Relaxed structures from a DFT study of interstitial Ti in SiC (F-43m)

They can include metastable forms and reference structures, such as a clean host or a free molecule. Learned potentials proposed many of the starting structures, and made any amorphous part.

A periodic cell (C36Si36Ti, charge +4), relaxed in r2SCAN:
73
Lattice="0 -4.3567 8.7134 8.7134 0 4.3567 -4.3567 8.7134 0" pbc="T T T"
C 1.107 1.09 1.078
C -1.096 3.262 1.085
Si 2.177 0.023 2.201
Si 0.017 2.178 2.156
Si 2.16 4.343 2.175
Si -2.168 4.357 2.175
Si 0.022 6.54 2.202
C -1.062 1.059 3.222
C 1.091 -1.082 3.259
C 3.27 1.086 3.268
C 1.085 3.255 3.265
C -1.095 5.447 3.264
C 3.226 5.421 3.295
C 1.096 7.627 3.276
Si 0.012 -0.009 4.346
Si 2.205 2.183 4.332
Si 0.047 4.401 4.31
Si -2.167 6.565 4.336
Si 4.357 -0.001 4.355
Si 8.671 0.044 4.4
Si 6.532 2.151 4.376
Si 4.349 4.348 4.363
Si 2.159 6.543 4.374
C 3.278 -1.095 5.441
C 1.134 1.063 5.415
C 5.444 1.077 5.448
C -1.068 3.286 5.418
C 3.262 3.268 5.436
C -3.282 5.481 5.412
C 3.275 7.611 5.443
C 1.088 5.44 5.459
C 5.421 5.43 5.477
Si 0.003 -2.18 6.541
Si 4.378 -2.157 6.524
Si 2.206 -0.02 6.528
Si 6.528 -0.02 6.511
Ti -2.178 2.172 6.531
Si 0.238 2.182 6.521
Si 4.34 2.168 6.502
Si 2.207 4.372 6.525
Si -2.17 4.592 6.529
Si 4.345 6.544 6.56
C 1.095 -1.088 7.612
C 5.462 -1.09 7.621
C -1.069 1.064 7.643
C 3.269 1.095 7.62
C -3.281 3.295 7.641
C 1.125 3.295 7.639
C 5.418 3.282 7.583
C 3.272 5.443 7.623
C -1.062 5.492 7.645
Si 6.533 2.169 8.473
Si 2.179 -2.158 8.726
Si 6.528 -2.205 8.694
Si 4.312 -0.05 8.663
Si 2.18 2.17 8.71
Si 0.008 4.367 8.719
Si 4.352 4.363 8.703
Si 0.046 -0.045 8.755
Si -2.179 2.191 8.947
C 5.439 -3.262 9.798
C 3.264 -1.083 9.813
C 7.642 -1.126 9.774
C 1.088 1.097 9.802
C 5.421 1.065 9.781
C -1.062 3.296 9.843
C 3.231 3.298 9.784
Si 4.335 -2.203 10.885
Si 6.53 -0.241 10.893
Si 4.121 2.181 10.897
Si 2.149 4.376 10.899
C 7.624 -3.268 11.972
C 5.419 -1.135 12.006

A periodic cell (C36Si36Ti, charge +2), relaxed in r2SCAN:
73
Lattice="0 -4.3567 8.7134 8.7134 0 4.3567 -4.3567 8.7134 0" pbc="T T T"
C 1.097 1.069 1.065
C -1.087 3.243 1.071
Si 0.014 2.156 2.144
Si 2.177 0.006 2.176
Si -2.164 4.335 2.164
Si 0.023 6.521 2.176
C 1.089 -1.096 3.238
C -1.067 1.037 3.202
C 1.088 3.236 3.242
C -1.084 5.428 3.243
C 3.272 1.071 3.251
C 3.222 5.399 3.282
C 1.098 7.611 3.258
Si 0.002 -0.02 4.333
Si 4.359 -0.016 4.338
Si 2.2 2.162 4.319
Si 4.354 4.336 4.346
Si 0.047 4.373 4.307
Si -2.169 6.541 4.312
Si 8.669 0.018 4.376
Si 6.534 2.141 4.358
Si 2.165 6.525 4.358
C 3.279 -1.115 5.421
C 1.129 1.04 5.395
C 5.444 1.062 5.431
C 3.266 3.247 5.419
C -1.044 3.304 5.408
C 1.092 5.426 5.438
C -3.293 5.479 5.382
C 3.266 7.594 5.431
C 5.417 5.399 5.475
Si -0.004 -2.201 6.522
Si 2.196 -0.04 6.506
Si 6.526 -0.035 6.499
Si 0.203 2.135 6.504
Ti -2.195 2.19 6.532
Si 4.344 2.151 6.494
Si 2.199 4.351 6.507
Si -2.155 4.602 6.487
Si 0.02 6.53 6.508
Si 4.343 6.523 6.538
C 1.094 -1.117 7.601
C 5.452 -1.105 7.606
C 3.26 1.072 7.593
C -3.307 3.301 7.633
C 1.115 3.268 7.611
C 5.432 3.254 7.581
C 3.267 5.423 7.603
C -1.054 5.48 7.636
C -1.03 1.058 7.657
Si 6.532 2.123 8.493
Si 2.179 -2.192 8.713
Si 6.526 -2.222 8.68
Si 0.048 -0.044 8.733
Si 4.307 -0.049 8.658
Si 2.177 2.153 8.691
Si 4.353 4.35 8.689
Si 0.007 4.352 8.7
Si -2.147 2.119 8.934
C 5.44 -3.282 9.783
C 3.261 -1.108 9.794
C 7.632 -1.139 9.761
C 5.382 1.049 9.758
C 1.099 1.076 9.793
C -1.064 3.28 9.825
C 3.23 3.279 9.766
Si 4.341 -2.217 10.868
Si 6.534 -0.202 10.865
Si 2.166 -0.034 10.873
Si 4.124 2.129 10.856
Si 2.156 4.362 10.879
C 7.619 -3.281 11.959
C 5.433 -1.14 11.98

A periodic cell (C36Si36Ti, charge +2, atomic moments summing to 1 μB), relaxed in r2SCAN:
73
Lattice="0 -4.3567 8.7134 8.7134 0 4.3567 -4.3567 8.7134 0" pbc="T T T"
C 1.1 1.088 1.084
C -1.088 3.254 1.099
Si 2.179 0.02 2.194
Si 0.014 2.172 2.17
Si 2.17 4.339 2.178
Si -2.168 4.354 2.18
Si 0.028 6.537 2.193
C -1.07 1.059 3.223
C 1.086 -1.075 3.257
C 3.271 1.088 3.267
C 1.09 3.255 3.263
C -1.088 5.449 3.261
C 3.227 5.424 3.292
C 1.1 7.628 3.274
Si 2.2 2.182 4.338
Si 0.043 4.391 4.317
Si -2.173 6.562 4.329
Si -0.001 0.001 4.352
Si 4.359 0.001 4.353
Si 8.673 0.039 4.392
Si 6.531 2.167 4.373
Si 4.358 4.359 4.357
Si 2.169 6.542 4.37
C 3.277 -1.097 5.435
C 1.131 1.065 5.417
C 5.442 1.082 5.446
C -1.056 3.316 5.413
C 3.264 3.271 5.433
C -3.291 5.496 5.406
C 3.268 7.616 5.445
C 1.093 5.442 5.45
C 5.426 5.43 5.481
Si -0.008 -2.17 6.538
Si 4.377 -2.165 6.52
Si 2.197 -0.024 6.526
Si 6.525 -0.016 6.516
Ti -2.18 2.21 6.534
Si 4.337 2.17 6.509
Si 2.2 4.37 6.526
Si -2.171 4.608 6.524
Si 0.209 2.14 6.56
Si 4.346 6.544 6.553
C 1.102 -1.103 7.617
C 5.454 -1.095 7.611
C 3.261 1.083 7.612
C -3.299 3.322 7.644
C 1.125 3.289 7.637
C 5.417 3.281 7.586
C 3.268 5.446 7.621
C -1.054 5.495 7.648
C -1.026 1.034 7.677
Si 6.497 2.135 8.499
Si 2.182 -2.171 8.728
Si 6.528 -2.194 8.698
Si 0.041 -0.048 8.748
Si 4.318 -0.048 8.673
Si 2.18 2.165 8.71
Si 0.012 4.368 8.717
Si 4.351 4.366 8.704
Si -2.133 2.143 8.925
C 5.442 -3.26 9.801
C 3.259 -1.095 9.811
C 7.627 -1.108 9.783
C 5.383 1.034 9.752
C 1.099 1.085 9.809
C -1.059 3.294 9.841
C 3.231 3.294 9.783
Si 4.343 -2.193 10.889
Si 6.529 -0.16 10.892
Si 4.145 2.147 10.863
Si 2.159 4.378 10.896
C 7.619 -3.259 11.977
C 5.431 -1.116 11.996

A periodic cell (C36Si36Ti), relaxed in r2SCAN:
73
Lattice="0 -4.3567 8.7134 8.7134 0 4.3567 -4.3567 8.7134 0" pbc="T T T"
C 1.102 1.088 1.085
C -1.084 3.249 1.108
Si 2.183 0.017 2.186
Si 0.011 2.166 2.175
Si 2.176 4.34 2.185
Si -2.165 4.355 2.184
Si 0.03 6.53 2.191
C -1.07 1.054 3.219
C 1.087 -1.072 3.253
C 3.271 1.088 3.266
C 1.089 3.251 3.262
C -1.082 5.449 3.262
C 3.226 5.421 3.298
C 1.103 7.63 3.274
Si 2.194 2.178 4.342
Si 0.036 4.383 4.325
Si -2.175 6.559 4.325
Si -0.01 0.006 4.354
Si 4.36 0.005 4.351
Si 8.677 0.038 4.383
Si 6.536 2.175 4.369
Si 4.362 4.367 4.355
Si 2.173 6.54 4.368
C 3.275 -1.095 5.432
C 1.123 1.064 5.419
C 5.443 1.085 5.444
C -1.067 3.332 5.403
C 3.264 3.269 5.432
C 1.093 5.443 5.449
C -3.302 5.508 5.397
C 3.267 7.616 5.444
C 5.432 5.429 5.482
Si -0.013 -2.166 6.539
Si 2.192 -0.019 6.53
Si 6.526 -0.012 6.519
Ti -2.191 2.246 6.549
Si 4.336 2.17 6.515
Si 2.193 4.364 6.526
Si -2.163 4.631 6.511
Si 0.018 6.546 6.52
Si 4.351 6.542 6.546
Si 0.171 2.11 6.588
C 1.108 -1.112 7.621
C 5.45 -1.092 7.608
C 3.26 1.078 7.61
C -3.319 3.343 7.628
C 1.119 3.28 7.634
C 5.413 3.281 7.587
C 3.262 5.448 7.614
C -1.01 0.993 7.69
C -1.046 5.502 7.652
Si 6.494 2.124 8.511
Si 2.187 -2.177 8.726
Si 6.527 -2.189 8.699
Si 0.039 -0.046 8.745
Si 4.326 -0.037 8.687
Si 2.178 2.16 8.706
Si 0.009 4.367 8.709
Si 4.345 4.373 8.699
Si -2.083 2.101 8.909
C 5.443 -3.26 9.801
C 3.257 -1.097 9.813
C 7.621 -1.102 9.782
C 5.372 1.028 9.754
C 1.108 1.078 9.817
C -1.048 3.291 9.842
C 3.225 3.297 9.774
Si 4.142 2.127 10.841
Si 4.348 -2.188 10.89
Si 6.554 -0.121 10.913
Si 2.166 4.382 10.893
C 7.618 -3.256 11.978
C 5.432 -1.11 11.994

A periodic cell (C36Si36Ti, atomic moments summing to 0.9 μB), relaxed in r2SCAN:
73
Lattice="0 -4.3567 8.7134 8.7134 0 4.3567 -4.3567 8.7134 0" pbc="T T T"
C 1.097 1.089 1.087
C -1.085 3.256 1.099
Si 2.179 0.02 2.192
Si 0.011 2.172 2.173
Si 2.175 4.34 2.176
Si -2.167 4.353 2.184
Si 0.027 6.539 2.189
C -1.074 1.06 3.227
C 1.087 -1.075 3.258
C 3.272 1.089 3.268
C 1.094 3.253 3.256
C 3.227 5.419 3.292
C -1.083 5.454 3.258
C 1.101 7.631 3.274
Si 2.195 2.181 4.342
Si 0.039 4.382 4.32
Si -2.173 6.557 4.332
Si -0.007 0.004 4.357
Si 4.36 0.003 4.355
Si 8.678 0.032 4.39
Si 6.535 2.171 4.373
Si 4.361 4.362 4.358
Si 2.173 6.542 4.369
C 3.278 -1.096 5.435
C 1.125 1.063 5.418
C 5.445 1.082 5.449
C -1.029 3.315 5.393
C 3.265 3.269 5.434
C 1.097 5.446 5.445
C -3.291 5.495 5.405
C 3.267 7.615 5.449
C 5.426 5.426 5.487
Si -0.006 -2.174 6.537
Si 2.189 -0.022 6.523
Si 6.526 -0.015 6.523
Ti -2.194 2.213 6.55
Si 0.182 2.163 6.539
Si 4.34 2.172 6.516
Si 2.197 4.369 6.526
Si -2.155 4.591 6.506
Si 0.019 6.543 6.518
Si 4.347 6.542 6.554
C 1.1 -1.106 7.62
C 5.45 -1.096 7.611
C 3.256 1.081 7.606
C 1.123 3.29 7.636
C 5.418 3.279 7.591
C 3.267 5.445 7.622
C -1.052 5.494 7.646
C -1.018 1.036 7.682
C -3.317 3.318 7.66
Si 6.513 2.154 8.532
Si 2.181 -2.179 8.725
Si 6.527 -2.193 8.7
Si 0.036 -0.034 8.74
Si 4.325 -0.034 8.677
Si 2.178 2.166 8.707
Si 0.005 4.365 8.711
Si 4.354 4.362 8.711
Si -2.126 2.14 8.925
C 5.377 1.029 9.744
C 5.439 -3.26 9.799
C 3.258 -1.095 9.804
C 7.632 -1.117 9.779
C 1.101 1.085 9.811
C -1.055 3.299 9.847
C 3.226 3.294 9.78
Si 4.343 -2.189 10.884
Si 6.524 -0.162 10.885
Si 4.154 2.144 10.856
Si 2.162 4.379 10.891
C 7.619 -3.26 11.979
C 5.424 -1.124 12.002

A periodic cell (C36Si36Ti, atomic moments summing to 1.8 μB), relaxed in r2SCAN:
73
Lattice="0 -4.3567 8.7134 8.7134 0 4.3567 -4.3567 8.7134 0" pbc="T T T"
C 1.094 1.097 1.093
C -1.087 3.255 1.105
Si 2.177 0.013 2.184
Si 0.009 2.176 2.182
Si 2.181 4.343 2.176
Si -2.169 4.358 2.18
Si 0.023 6.542 2.182
C -1.077 1.065 3.238
C 1.088 -1.078 3.257
C 3.271 1.085 3.262
C 1.1 3.259 3.259
C 3.23 5.43 3.289
C -1.083 5.459 3.254
C 1.098 7.631 3.271
Si 2.199 2.182 4.337
Si 0.04 4.387 4.318
Si -2.172 6.556 4.332
Si -0.005 -0.001 4.355
Si 4.359 0.002 4.354
Si 8.679 0.036 4.393
Si 6.529 2.173 4.378
Si 4.361 4.364 4.354
Si 2.173 6.55 4.369
C 3.277 -1.099 5.436
C 1.133 1.063 5.416
C -1.015 3.325 5.38
C 3.267 3.27 5.433
C -3.284 5.487 5.414
C 1.102 5.453 5.442
C 5.44 1.082 5.454
C 5.432 5.434 5.473
C 3.261 7.623 5.453
Si -0.004 -2.176 6.542
Si 2.189 -0.025 6.527
Si 6.523 -0.012 6.532
Ti -2.177 2.184 6.536
Si 0.19 2.17 6.536
Si 4.34 2.174 6.521
Si 2.2 4.371 6.524
Si -2.175 4.55 6.524
Si 0.017 6.539 6.519
Si 4.349 6.545 6.545
C 1.104 -1.109 7.623
C 5.446 -1.103 7.612
C 3.255 1.08 7.61
C 1.13 3.289 7.635
C 5.421 3.281 7.592
C 3.272 5.445 7.62
C -1.062 5.482 7.639
C -1.007 1.005 7.675
C -3.331 3.335 7.686
Si 6.524 2.174 8.557
Si 2.18 -2.18 8.725
Si 6.528 -2.194 8.695
Si 0.034 -0.039 8.744
Si 4.327 -0.039 8.678
Si 2.181 2.168 8.71
Si 0.004 4.357 8.706
Si 4.358 4.359 8.71
Si -2.175 2.188 8.869
C 5.368 1.014 9.745
C 5.437 -3.262 9.795
C 3.256 -1.1 9.802
C 7.635 -1.126 9.775
C 1.105 1.085 9.81
C -1.062 3.289 9.83
C 3.227 3.297 9.784
Si 4.342 -2.189 10.883
Si 6.536 -0.181 10.896
Si 4.172 2.176 10.876
Si 2.16 4.382 10.895
C 7.608 -3.252 11.986
C 5.418 -1.128 12.003

A periodic cell (C36Si36Ti, charge -2), relaxed in r2SCAN:
73
Lattice="0 -4.3567 8.7134 8.7134 0 4.3567 -4.3567 8.7134 0" pbc="T T T"
C 1.106 1.083 1.08
C -1.078 3.243 1.096
Si 2.187 0.006 2.179
Si 0.016 2.166 2.172
Si -2.161 4.343 2.176
Si 0.035 6.532 2.179
C 1.095 -1.085 3.25
C -1.067 1.052 3.221
C 1.104 3.244 3.247
C -1.075 5.447 3.25
C 3.279 1.079 3.257
C 3.237 5.411 3.28
C 1.11 7.621 3.266
Si 4.367 -0.008 4.345
Si 2.199 2.175 4.334
Si 0.04 4.364 4.313
Si 4.371 4.355 4.346
Si -2.168 6.548 4.326
Si -0.003 -0.006 4.351
Si 8.693 0.016 4.379
Si 6.542 2.171 4.362
Si 2.186 6.536 4.358
C 3.286 -1.107 5.427
C 1.133 1.054 5.411
C 5.452 1.073 5.439
C -1.018 3.297 5.377
C 3.269 3.26 5.425
C 1.105 5.437 5.433
C -3.283 5.486 5.4
C 3.273 7.607 5.443
C 5.436 5.42 5.477
Si 0.002 -2.176 6.531
Si 2.192 -0.032 6.517
Si 6.534 -0.023 6.52
Ti -2.178 2.199 6.534
Si 0.185 2.159 6.543
Si 4.345 2.166 6.509
Si 2.203 4.359 6.522
Si -2.16 4.566 6.51
Si 0.027 6.534 6.51
Si 4.357 6.535 6.545
C 1.11 -1.115 7.614
C 5.456 -1.108 7.6
C 3.262 1.07 7.598
C 1.136 3.283 7.633
C 5.417 3.274 7.576
C 3.275 5.438 7.617
C -1.043 5.484 7.636
C -1.009 1.008 7.677
C -3.309 3.304 7.662
Si 6.51 2.154 8.526
Si 2.189 -2.187 8.713
Si 6.535 -2.193 8.694
Si 0.033 -0.045 8.727
Si 4.343 -0.042 8.673
Si 2.186 2.16 8.7
Si 4.365 4.348 8.706
Si 0.014 4.352 8.7
Si -2.122 2.146 8.9
C 5.383 1.004 9.727
C 5.448 -3.268 9.792
C 3.265 -1.106 9.792
C 7.641 -1.126 9.771
C 1.11 1.073 9.804
C -1.041 3.29 9.838
C 3.233 3.285 9.771
Si 4.182 2.147 10.849
Si 4.352 -2.191 10.876
Si 6.53 -0.168 10.883
Si 2.187 -0.026 10.881
Si 2.174 4.368 10.883
C 7.626 -3.267 11.973
C 5.424 -1.135 11.997

A periodic cell (C36Si36Ti, charge -2, atomic moments summing to 1 μB), relaxed in r2SCAN:
73
Lattice="0 -4.3567 8.7134 8.7134 0 4.3567 -4.3567 8.7134 0" pbc="T T T"
C 1.101 1.089 1.085
C -1.078 3.242 1.103
Si 2.187 0.005 2.173
Si 0.014 2.166 2.179
Si -2.158 4.35 2.175
Si 0.029 6.529 2.173
C 1.096 -1.086 3.247
C -1.068 1.053 3.226
C -1.073 5.451 3.247
C 3.28 1.076 3.255
C 1.109 3.248 3.252
C 3.237 5.418 3.285
C 1.107 7.623 3.263
Si -0.005 -0.005 4.348
Si 4.366 -0.005 4.346
Si 2.204 2.171 4.332
Si 0.042 4.375 4.314
Si 4.369 4.36 4.343
Si -2.164 6.545 4.324
Si 8.688 0.025 4.379
Si 6.541 2.171 4.364
Si 2.187 6.541 4.36
C 3.284 -1.107 5.428
C 1.134 1.055 5.412
C 5.45 1.074 5.444
C -1.012 3.321 5.368
C 3.275 3.258 5.425
C 1.112 5.444 5.433
C -3.282 5.483 5.401
C 3.268 7.615 5.445
C 5.443 5.424 5.464
Si -0.001 -2.182 6.536
Si 2.195 -0.031 6.522
Si 6.533 -0.018 6.528
Si 0.166 2.143 6.547
Ti -2.184 2.195 6.53
Si 4.347 2.163 6.517
Si 2.206 4.358 6.516
Si -2.158 4.557 6.511
Si 0.021 6.526 6.511
Si 4.358 6.535 6.533
C 1.116 -1.123 7.617
C 5.451 -1.112 7.603
C 3.263 1.068 7.601
C 1.134 3.274 7.625
C 5.426 3.271 7.584
C 3.278 5.435 7.607
C -1.047 5.477 7.636
C -0.994 0.981 7.677
C -3.332 3.333 7.668
Si 6.531 2.157 8.553
Si 2.192 -2.193 8.716
Si 6.538 -2.201 8.686
Si 0.036 -0.048 8.733
Si 4.336 -0.042 8.678
Si 2.189 2.155 8.7
Si 0.008 4.347 8.693
Si 4.361 4.353 8.7
Si -2.135 2.156 8.851
C 5.367 0.999 9.739
C 5.447 -3.272 9.786
C 3.264 -1.112 9.796
C 7.641 -1.133 9.764
C 1.116 1.072 9.808
C -1.05 3.281 9.825
C 3.23 3.29 9.77
Si 4.352 -2.197 10.875
Si 6.566 -0.167 10.901
Si 2.195 -0.022 10.885
Si 4.173 2.15 10.851
Si 2.175 4.375 10.886
C 7.616 -3.26 11.978
C 5.427 -1.131 11.991

A periodic cell (C36Si36Ti, charge -1, atomic moments summing to 0.4 μB), relaxed in r2SCAN:
73
Lattice="0 -4.3567 8.7134 8.7134 0 4.3567 -4.3567 8.7134 0" pbc="T T T"
C 1.099 1.09 1.088
C -1.085 3.25 1.106
Si 2.182 0.016 2.189
Si 0.008 2.172 2.18
Si 2.179 4.338 2.18
Si -2.165 4.353 2.186
Si 0.028 6.538 2.189
C -1.074 1.059 3.228
C 1.088 -1.075 3.256
C 3.271 1.089 3.267
C 1.093 3.252 3.259
C 3.226 5.42 3.292
C -1.081 5.455 3.258
C 1.104 7.631 3.273
Si 2.192 2.181 4.343
Si 0.032 4.378 4.321
Si -2.173 6.558 4.329
Si -0.011 0.005 4.356
Si 4.36 0.003 4.352
Si 8.68 0.031 4.385
Si 6.535 2.178 4.369
Si 4.36 4.365 4.354
Si 2.178 6.544 4.367
C 3.277 -1.096 5.434
C 1.121 1.065 5.422
C 5.444 1.083 5.447
C -1.041 3.317 5.388
C 3.262 3.27 5.434
C 1.097 5.446 5.443
C -3.293 5.5 5.404
C 3.267 7.617 5.449
C 5.431 5.43 5.482
Si -0.009 -2.168 6.54
Si 2.188 -0.022 6.528
Si 6.527 -0.013 6.527
Ti -2.195 2.222 6.548
Si 4.335 2.173 6.518
Si 2.194 4.367 6.529
Si -2.157 4.596 6.511
Si 0.019 6.544 6.518
Si 0.164 2.147 6.566
Si 4.35 6.543 6.55
C 1.105 -1.11 7.622
C 5.449 -1.097 7.609
C 3.255 1.078 7.607
C -3.324 3.324 7.648
C 1.122 3.286 7.636
C 5.41 3.283 7.585
C 3.267 5.446 7.62
C -1.049 5.499 7.646
C -1.014 1.004 7.688
Si 6.505 2.155 8.527
Si 2.184 -2.178 8.723
Si 6.529 -2.187 8.699
Si 0.032 -0.042 8.74
Si 4.331 -0.033 8.682
Si 2.177 2.166 8.705
Si 0.004 4.363 8.705
Si 4.352 4.362 8.708
Si -2.099 2.127 8.906
C 5.374 1.02 9.745
C 5.44 -3.259 9.799
C 3.259 -1.096 9.804
C 7.63 -1.112 9.779
C 1.106 1.08 9.815
C -1.05 3.297 9.844
C 3.221 3.297 9.775
Si 4.152 2.144 10.849
Si 4.344 -2.185 10.887
Si 6.545 -0.146 10.906
Si 2.167 4.381 10.891
C 7.619 -3.257 11.981
C 5.422 -1.119 12

A periodic cell (C36Si36Ti, charge -1, atomic moments summing to 1.5 μB), relaxed in r2SCAN:
73
Lattice="0 -4.3567 8.7134 8.7134 0 4.3567 -4.3567 8.7134 0" pbc="T T T"
C 1.091 1.096 1.093
C -1.086 3.254 1.105
Si 2.177 0.015 2.182
Si 0.009 2.175 2.183
Si 2.182 4.343 2.178
Si -2.168 4.358 2.181
Si 0.022 6.54 2.181
C -1.077 1.062 3.235
C 1.088 -1.078 3.256
C 3.272 1.085 3.263
C 1.1 3.258 3.259
C 3.23 5.428 3.291
C -1.08 5.458 3.254
C 1.099 7.631 3.271
Si 2.197 2.18 4.338
Si 0.038 4.385 4.324
Si -2.172 6.553 4.331
Si -0.007 0.002 4.354
Si 4.36 0.003 4.354
Si 8.681 0.035 4.389
Si 6.529 2.174 4.376
Si 4.363 4.367 4.355
Si 2.175 6.549 4.369
C 3.278 -1.099 5.435
C 1.131 1.061 5.415
C -1.011 3.326 5.383
C 3.267 3.268 5.433
C -3.288 5.492 5.409
C 1.103 5.453 5.442
C 5.441 1.081 5.453
C 5.433 5.43 5.476
C 3.262 7.622 5.452
Si -0.005 -2.178 6.542
Si 2.187 -0.024 6.526
Si 6.523 -0.012 6.532
Ti -2.18 2.193 6.536
Si 0.184 2.157 6.544
Si 4.341 2.172 6.522
Si 2.198 4.371 6.524
Si -2.174 4.564 6.522
Si 0.017 6.536 6.52
Si 4.351 6.543 6.544
C 1.103 -1.111 7.624
C 5.444 -1.102 7.612
C 3.253 1.079 7.607
C 1.129 3.289 7.634
C 5.422 3.28 7.593
C 3.271 5.445 7.619
C -1.058 5.485 7.643
C -0.998 1.011 7.679
C -3.335 3.338 7.684
Si 6.519 2.163 8.56
Si 2.179 -2.185 8.725
Si 6.527 -2.195 8.695
Si 0.035 -0.033 8.743
Si 4.324 -0.034 8.68
Si 2.18 2.165 8.71
Si 0.004 4.36 8.705
Si 4.358 4.361 8.71
Si -2.167 2.176 8.868
C 5.361 1.015 9.743
C 5.438 -3.262 9.795
C 3.255 -1.102 9.803
C 7.633 -1.123 9.776
C 1.106 1.084 9.815
C -1.061 3.291 9.83
C 3.228 3.296 9.784
Si 4.343 -2.19 10.883
Si 6.535 -0.165 10.895
Si 4.175 2.164 10.87
Si 2.162 4.384 10.894
C 7.607 -3.252 11.985
C 5.42 -1.124 12.002

A periodic cell (C36Si36Ti, charge +1, atomic moments summing to 0.5 μB), relaxed in r2SCAN:
73
Lattice="0 -4.3567 8.7134 8.7134 0 4.3567 -4.3567 8.7134 0" pbc="T T T"
C 1.099 1.069 1.069
C -1.087 3.235 1.084
Si 2.181 0.002 2.172
Si 0.013 2.152 2.152
Si -2.166 4.336 2.166
Si 0.027 6.516 2.174
C 1.088 -1.092 3.237
C -1.069 1.037 3.203
C 3.273 1.071 3.249
C 1.089 3.234 3.244
C -1.083 5.43 3.245
C 3.223 5.401 3.281
C 1.1 7.611 3.257
Si -0.004 -0.015 4.336
Si 4.359 -0.015 4.337
Si 2.197 2.16 4.323
Si 4.359 4.344 4.342
Si 0.04 4.368 4.308
Si -2.173 6.542 4.311
Si 8.674 0.02 4.372
Si 6.534 2.15 4.355
Si 2.168 6.523 4.355
C 3.277 -1.115 5.419
C 1.127 1.044 5.399
C 5.443 1.065 5.43
C -1.056 3.31 5.398
C 3.265 3.251 5.417
C 1.093 5.425 5.434
C -3.299 5.487 5.381
C 3.265 7.597 5.429
C 5.426 5.406 5.47
Si -0.01 -2.191 6.522
Si 2.194 -0.04 6.51
Si 6.525 -0.032 6.501
Si 0.185 2.106 6.544
Ti -2.194 2.213 6.533
Si 4.339 2.152 6.497
Si 2.195 4.349 6.509
Si -2.163 4.61 6.494
Si 0.02 6.528 6.505
Si 4.347 6.524 6.533
C 1.102 -1.124 7.603
C 5.45 -1.108 7.597
C 3.259 1.065 7.593
C -3.315 3.319 7.62
C 1.116 3.265 7.614
C 5.421 3.26 7.575
C 3.264 5.429 7.601
C -1.049 5.482 7.636
C -1.013 1.011 7.67
Si 6.507 2.11 8.494
Si 2.182 -2.195 8.712
Si 6.527 -2.211 8.684
Si 0.043 -0.058 8.732
Si 4.318 -0.052 8.664
Si 2.177 2.146 8.691
Si 0.009 4.352 8.697
Si 4.348 4.354 8.686
Si -2.108 2.092 8.908
C 5.374 1.03 9.741
C 5.441 -3.277 9.784
C 3.259 -1.112 9.793
C 7.625 -1.124 9.767
C 1.105 1.066 9.797
C -1.057 3.275 9.823
C 3.226 3.279 9.762
Si 4.135 2.116 10.837
Si 4.346 -2.209 10.871
Si 6.547 -0.156 10.887
Si 2.171 -0.035 10.877
Si 2.16 4.364 10.876
C 7.617 -3.277 11.961
C 5.433 -1.13 11.978

A periodic cell (C36Si36Ti, charge +1, atomic moments summing to 1.3 μB), relaxed in r2SCAN:
73
Lattice="0 -4.3567 8.7134 8.7134 0 4.3567 -4.3567 8.7134 0" pbc="T T T"
C 1.099 1.074 1.071
C -1.088 3.24 1.083
Si 2.177 0 2.178
Si 0.012 2.157 2.156
Si -2.17 4.338 2.163
Si 0.027 6.524 2.174
C 1.086 -1.094 3.244
C -1.073 1.045 3.211
C 1.094 3.239 3.24
C -1.086 5.437 3.241
C 3.27 1.071 3.251
C 3.23 5.407 3.272
C 1.099 7.612 3.258
Si -0.004 -0.017 4.34
Si 4.358 -0.017 4.338
Si 2.197 2.166 4.322
Si 4.359 4.342 4.339
Si 0.041 4.369 4.297
Si -2.174 6.541 4.317
Si 8.676 0.016 4.378
Si 6.531 2.151 4.359
Si 2.171 6.526 4.352
C 3.277 -1.116 5.42
C 1.129 1.048 5.403
C 5.442 1.063 5.433
C -1.035 3.289 5.372
C 3.264 3.253 5.416
C 1.095 5.428 5.43
C -3.286 5.47 5.396
C 3.265 7.599 5.434
C 5.426 5.416 5.465
Si -0.003 -2.191 6.523
Si 2.192 -0.041 6.51
Si 6.525 -0.033 6.507
Ti -2.181 2.175 6.519
Si 0.197 2.156 6.522
Si 4.337 2.156 6.496
Si 2.2 4.352 6.51
Si -2.169 4.551 6.505
Si 0.018 6.527 6.504
Si 4.346 6.527 6.539
C 1.099 -1.12 7.603
C 5.45 -1.116 7.596
C 3.259 1.066 7.594
C 1.128 3.275 7.622
C 5.414 3.266 7.567
C 3.268 5.427 7.607
C -1.059 5.47 7.626
C -1.033 1.015 7.66
C -3.312 3.294 7.653
Si 6.517 2.152 8.499
Si 2.181 -2.191 8.707
Si 6.527 -2.211 8.682
Si 0.034 -0.057 8.726
Si 4.326 -0.058 8.659
Si 2.18 2.153 8.692
Si 0.007 4.343 8.695
Si 4.354 4.342 8.693
Si -2.154 2.157 8.9
C 5.387 1.012 9.731
C 5.438 -3.278 9.783
C 3.26 -1.112 9.788
C 7.635 -1.14 9.761
C 1.099 1.069 9.791
C -1.057 3.28 9.829
C 3.227 3.278 9.766
Si 4.341 -2.208 10.87
Si 6.525 -0.206 10.874
Si 2.175 -0.033 10.872
Si 4.159 2.154 10.859
Si 2.159 4.36 10.878
C 7.618 -3.277 11.963
C 5.419 -1.147 11.988
